Computed properties of LuAl5 (P6/mmm)

This crystal was derived from LuNi5 (P6/mmm) by replacing Ni by Al.

ABINIT relaxed the cell in PBE, with PseudoDojo v0.4.1 norm-conserving pseudopotentials, a 54 Ha cutoff and 0.1 eV Gaussian smearing. A copy was also relaxed with the machine-learned potential MACE-MPA-0.

Computing times, on virtual CPUs of a shared server
Method | k-points | One run
PBE (ABINIT) | 9×9×10 | 3.9 min on 16 CPUs
r2SCAN (VASP) | 9×9×10 | not given
MACE-MPA-0 | n/a | under 1 s on 1 CPU
One run is the wall time to compute the 6-atom cell from scratch, at fixed geometry with those k-points, plus any analysis of its bands, orbitals and charges, which differs between methods.

A machine-learned potential finds that this structure, once disturbed, distorts and gains at least 96 meV per atom. The density of states is a broadened average over interpolated bands, and can be 20% or more from the value at the Fermi level itself.

data_LuAl5
_symmetry_space_group_name_H-M 'P6/mmm'
_symmetry_Int_Tables_number 191
_cell_length_a 5.439
_cell_length_b 5.439
_cell_length_c 4.413
_cell_angle_alpha 90
_cell_angle_beta 90
_cell_angle_gamma 120
loop_
_atom_site_label
_atom_site_fract_x
_atom_site_fract_y
_atom_site_fract_z
Al1 0 0.5 0.5
Al2 0.3333 0.6667 0
Lu1 0 0 0

At 0 K, MACE-MPA-0 finds it unstable, with imaginary vibration in a supercell of 48 atoms (down to 63i cm⁻¹).

Property | PBE | MACE-MPA-0
Formation energy (eV/atom) | −0.126 | −0.112
Volume per atom (Å³) | 18.84 | 18.92
Bulk modulus (GPa) | n/a | 79
Density of states at E_F (states/eV per atom) | 0.55 | n/a

It has no band gap in PBE, and the states at the Fermi level are mainly Lu d and Al p.